Crystal record: Te2SO9 (Cmmm)

This crystal was built from W2MoO9 (Cmmm; itself made from WO3 by substitution) by replacing Mo by S, then replacing W by Te.

We optimised the atoms and lattice with plane-wave PBE in our DFT code, keeping the symmetry. For comparison we relaxed it with the machine-learned potential PET-MAD-S 1.6.

Computing times, on virtual CPUs of a shared Intel Xeon (Granite Rapids) server
Method | k-points | One run
PBE (our DFT code) | 5×5×8 | 80 s on 1 CPU
r2SCAN (our DFT code) | 5×5×8 | 51 s on 1 CPU
PET-MAD-S 1.6 | n/a | under 1 s on 1 CPU
One run is the wall time to compute the 12-atom cell from scratch, at fixed geometry with those k-points, plus any analysis of its bands, orbitals and charges, which differs between methods.

A machine-learned potential finds that this structure, once disturbed, distorts and gains at least 189 meV per atom. The density of states is a broadened average over interpolated bands, and can be 20% or more from the value at the Fermi level itself. The formation energy's elemental references include the S8 molecule.

data_Te2SO9
_symmetry_space_group_name_H-M 'Cmmm'
_symmetry_Int_Tables_number 65
_cell_length_a 7.138
_cell_length_b 12.037
_cell_length_c 3.801
_cell_angle_alpha 90
_cell_angle_beta 90
_cell_angle_gamma 90
loop_
_atom_site_label
_atom_site_fract_x
_atom_site_fract_y
_atom_site_fract_z
O1 0 0.1848 0
O2 0.3281 0.0906 0
O3 0.25 0.25 0.5
O4 0 0.5 0.5
S1 0 0.5 0
Te1 0.25 0.25 0

Property | PBE | PET-MAD-S 1.6
Formation energy (eV/atom) | −0.397 | n/a
Volume per atom (Å³) | 13.61 | 12.90
Bulk modulus (GPa) | 104 | 139
Density of states within 0.4 eV of E_F (states/eV per atom) | 0.26 | n/a
Shear modulus (GPa) | 96 | 117

It has no band gap in PBE, and the states at the Fermi level are mainly O p. Local-orbital PBE in the program SIESTA disagrees on the formation energy, giving −0.101 eV/atom.

At 0 K, PET-MAD-S 1.6 finds it unstable, with imaginary vibration at the zone centre (down to 677i cm⁻¹).